Relaxed structures: PtS2

In PtS2, one Pt atom in 9 was replaced by Hf, Ta or Re. All runs used one cell of 27 atoms, in which the atoms and the lattice relaxed.

Hf substituting for Pt in PtS2 (P-3m1), 1 in 9, relaxed in r2SCAN+rVV10 (VASP):
{"group": "R-3m", "cell": {"a": 10.594, "c": 16.308}, "sites": [["Hf", "3a", 0, 0, 0], ["Pt", "6c", 0, 0, 0.3318], ["Pt", "18f", 0, 0.3335, 0], ["S", "18h", 0.0999, 0.5499, 0.7506], ["S", "18h", 0.1103, 0.5551, 0.41], ["S", "18h", 0.1107, 0.2215, 0.4085]]}

Hf substituting for Pt in PtS2 (P-3m1), 1 in 9, relaxed in rev-vdW-DF2 (VASP):
{"group": "R-3m", "cell": {"a": 10.665, "c": 15.762}, "sites": [["Hf", "3a", 0, 0, 0], ["Pt", "6c", 0, 0, 0.3309], ["Pt", "18f", 0, 0.3332, 0], ["S", "18h", 0.1006, 0.5503, 0.7537], ["S", "18h", 0.1097, 0.5549, 0.4131], ["S", "18h", 0.1104, 0.2208, 0.4108]]}

Ta substituting for Pt in PtS2 (P-3m1), 1 in 9, spin-polarized, relaxed in r2SCAN+rVV10 (VASP):
27
Lattice="-5.3206 3.0704 5.3724 5.321 3.0704 5.373 -0.0001 6.0478 -5.3255" pbc="T T T"
S -0.015 4.025 -1.227
S -1.785 7.078 -1.196
S 1.755 7.078 -1.196
Ta -0.016 0.353 -0.021
Pt 1.744 3 0.035
Pt -0.015 6.058 0.03
Pt 3.54 6.083 0.03
Pt -1.777 9.099 0.07
Pt 1.747 9.1 0.07
S -1.791 5.038 1.253
S 1.761 5.038 1.253
S -0.015 8.048 1.346
S -3.571 8.101 1.308
S 3.541 8.101 1.308
S -0.015 2.14 1.518
S -3.482 4.082 4.008
S 3.452 4.083 4.007
S -0.015 4.075 4.187
S -1.803 7.092 4.173
S 1.773 7.092 4.173
S -0.015 10.206 4.177
Pt -0.015 6.103 5.419
Pt 3.547 6.071 5.407
Pt 1.751 9.154 5.402
S -0.015 8.151 6.644
S -1.787 5.084 6.654
S 1.757 5.084 6.654

Ta substituting for Pt in PtS2 (P-3m1), 1 in 9, spin-polarized, relaxed in rev-vdW-DF2 (VASP):
27
Lattice="-5.3515 3.0921 5.1756 5.3502 3.092 5.1746 0.0005 6.0921 -5.1305" pbc="T T T"
S -0.015 4.051 -1.232
S -1.8 7.131 -1.202
S 1.769 7.131 -1.201
Ta -0.013 0.377 -0.012
Pt 1.749 3.01 0.032
Pt -0.015 6.1 0.021
Pt 3.563 6.13 0.024
Pt -1.794 9.162 0.072
Pt 1.763 9.162 0.072
S -1.798 5.074 1.245
S 1.767 5.074 1.246
S -0.015 8.112 1.336
S -3.615 8.164 1.305
S 3.585 8.165 1.304
S -0.015 2.145 1.541
S -3.511 4.103 3.797
S 3.48 4.102 3.799
S -0.016 4.11 3.999
S -1.806 7.142 3.969
S 1.773 7.142 3.967
S -0.016 10.301 3.979
Pt -0.016 6.146 5.23
Pt 3.571 6.102 5.206
Pt 1.756 9.221 5.198
S -0.016 8.213 6.443
S -1.8 5.115 6.462
S 1.768 5.116 6.461

Re substituting for Pt in PtS2 (P-3m1), 1 in 9, spin-polarized, relaxed in r2SCAN+rVV10 (VASP):
{"group": "R-3m", "cell": {"a": 10.639, "c": 15.659}, "sites": [["Pt", "6c", 0, 0, 0.3328], ["Pt", "18f", 0, 0.3337, 0], ["Re", "3a", 0, 0, 0], ["S", "18h", 0.1092, 0.5546, 0.7477], ["S", "18h", 0.1108, 0.5554, 0.4122], ["S", "18h", 0.1108, 0.2216, 0.4117]]}

Re substituting for Pt in PtS2 (P-3m1), 1 in 9, spin-polarized, relaxed in rev-vdW-DF2 (VASP):
{"group": "R-3m", "cell": {"a": 10.733, "c": 14.833}, "sites": [["Pt", "6c", 0, 0, 0.3325], ["Pt", "18f", 0, 0.3336, 0], ["Re", "3a", 0, 0, 0], ["S", "18h", 0.1106, 0.2212, 0.4159], ["S", "18h", 0.1106, 0.5553, 0.4164], ["S", "18h", 0.1111, 0.2222, 0.0847]]}
